Relaxed structures: HfVSi4

Hydrostatic pressure was applied to HfVSi4. The atoms and the lattice relaxed at each pressure.

HfVSi4 (Amm2), at 5 GPa, relaxed in PBE:
{"group": "Amm2", "cell": {"a": 3.581, "b": 3.534, "c": 13.536}, "sites": [["Hf", "2a", 0, 0, 0.8943], ["Si", "2a", 0, 0, 0.2396], ["Si", "2a", 0, 0, 0.5697], ["Si", "2b", 0.5, 0, 0.4529], ["Si", "2b", 0.5, 0, 0.741], ["V", "2b", 0.5, 0, 0.1025]]}

HfVSi4 (Amm2), at 10 GPa, relaxed in PBE:
{"group": "Amm2", "cell": {"a": 3.559, "b": 3.505, "c": 13.316}, "sites": [["Hf", "2a", 0, 0, 0.8952], ["Si", "2a", 0, 0, 0.2396], ["Si", "2a", 0, 0, 0.5703], ["Si", "2b", 0.5, 0, 0.452], ["Si", "2b", 0.5, 0, 0.7412], ["V", "2b", 0.5, 0, 0.1018]]}

HfVSi4 (Amm2), at 20 GPa, relaxed in PBE:
{"group": "Amm2", "cell": {"a": 3.519, "b": 3.455, "c": 12.969}, "sites": [["Hf", "2a", 0, 0, 0.8965], ["Si", "2a", 0, 0, 0.2397], ["Si", "2a", 0, 0, 0.5712], ["Si", "2b", 0.5, 0, 0.4502], ["Si", "2b", 0.5, 0, 0.7416], ["V", "2b", 0.5, 0, 0.1008]]}
